Relaxed structures: Al5PAs4

Films of Al5PAs4 with (010) faces were cut to different thicknesses. Each has the bulk's composition, and bare surfaces. Indices refer to the conventional cell of the ordered crystal (Cm). On the cubic axes of the simpler crystal in which P and As aren't told apart, (010) is of the type {110}. The in-plane lattice was held at the bulk's, and all atoms relaxed.

The (010) surface of Al5PAs4 (Cm), 4.0 Å film, relaxed in PBEsol (VASP):
20
Lattice="11.9554 0 0 -2.6558 9.3963 0 0 0 14.994" pbc="T T F"
As 10.438 0.577 6.244
As 5.068 2.417 6.216
As 6.43 6.188 6.208
As 1.076 8.043 6.26
P -0.217 4.311 6.452
Al 4.876 4.62 7.24
Al 6.203 8.394 7.216
Al 3.521 0.856 7.263
Al 10.213 2.762 7.299
Al -0.446 6.464 7.321
Al 6.859 1.765 7.673
Al 8.171 5.554 7.731
Al 2.907 7.46 7.695
Al 1.553 3.696 7.778
Al -2.43 9.318 7.754
P 4.433 9.009 8.542
As 8.382 3.345 8.734
As 3.133 5.275 8.75
As 1.78 1.49 8.786
As 9.718 7.115 8.778

The (010) surface of Al5PAs4 (Cm), 6.0 Å film, relaxed in PBEsol (VASP):
30
Lattice="11.9554 0 0 -2.6558 9.3963 0 0 0 16.988" pbc="T T F"
As 10.62 0.481 6.259
As 5.364 2.311 6.255
As 6.642 6.14 6.253
As 1.381 7.95 6.259
P -0.003 4.228 6.373
Al 3.534 0.846 6.887
Al 10.2 2.787 6.904
Al 4.869 4.606 6.888
Al -0.429 6.456 6.906
Al 6.127 8.423 6.916
Al 11.679 0.093 8.494
As 1.785 1.483 8.494
Al 6.408 1.906 8.494
As 8.422 3.37 8.494
Al 1.046 3.862 8.494
As 3.124 5.236 8.494
Al 7.683 5.749 8.494
As 9.765 7.11 8.494
Al 2.465 7.633 8.494
P 4.454 8.999 8.494
Al 3.534 0.846 10.101
Al 10.2 2.787 10.084
Al 4.869 4.606 10.1
Al -0.429 6.456 10.082
Al 6.127 8.423 10.072
P -0.003 4.228 10.615
As 10.62 0.481 10.729
As 5.364 2.311 10.733
As 6.642 6.14 10.735
As 1.381 7.95 10.728

The (010) surface of Al5PAs4 (Cm), 8.0 Å film, relaxed in PBEsol (VASP):
40
Lattice="11.9554 0 0 -2.6558 9.3963 0 0 0 18.9819" pbc="T T F"
As 10.617 0.474 6.225
As 5.369 2.318 6.241
As 6.624 6.138 6.235
As 1.376 7.961 6.231
P 0.004 4.225 6.373
Al 3.602 0.832 7.001
Al 10.271 2.749 7.019
Al 4.927 4.582 7.019
Al -0.357 6.437 7.016
Al 6.205 8.396 7.05
Al 11.793 0.049 8.343
Al 6.509 1.875 8.377
Al 1.13 3.836 8.4
Al 7.794 5.695 8.35
Al 2.558 7.609 8.362
As 1.843 1.472 8.548
As 9.829 7.079 8.54
As 8.499 3.337 8.56
As 3.172 5.223 8.567
P 4.513 8.978 8.566
As 10.478 0.524 10.415
As 5.18 2.381 10.442
P -0.137 4.28 10.416
As 6.493 6.171 10.434
As 1.194 8.035 10.421
Al 3.144 0.997 10.632
Al 9.863 2.911 10.62
Al 4.488 4.747 10.639
Al -0.796 6.573 10.605
Al 5.78 8.534 10.582
Al 1.555 3.697 11.932
Al 6.949 1.738 11.966
Al 8.252 5.531 11.981
Al 2.966 7.448 11.963
Al -2.378 9.28 11.963
P 4.654 8.923 12.609
As 1.974 1.44 12.747
As -1.937 7.016 12.741
As 8.682 3.263 12.751
As 3.311 5.172 12.757
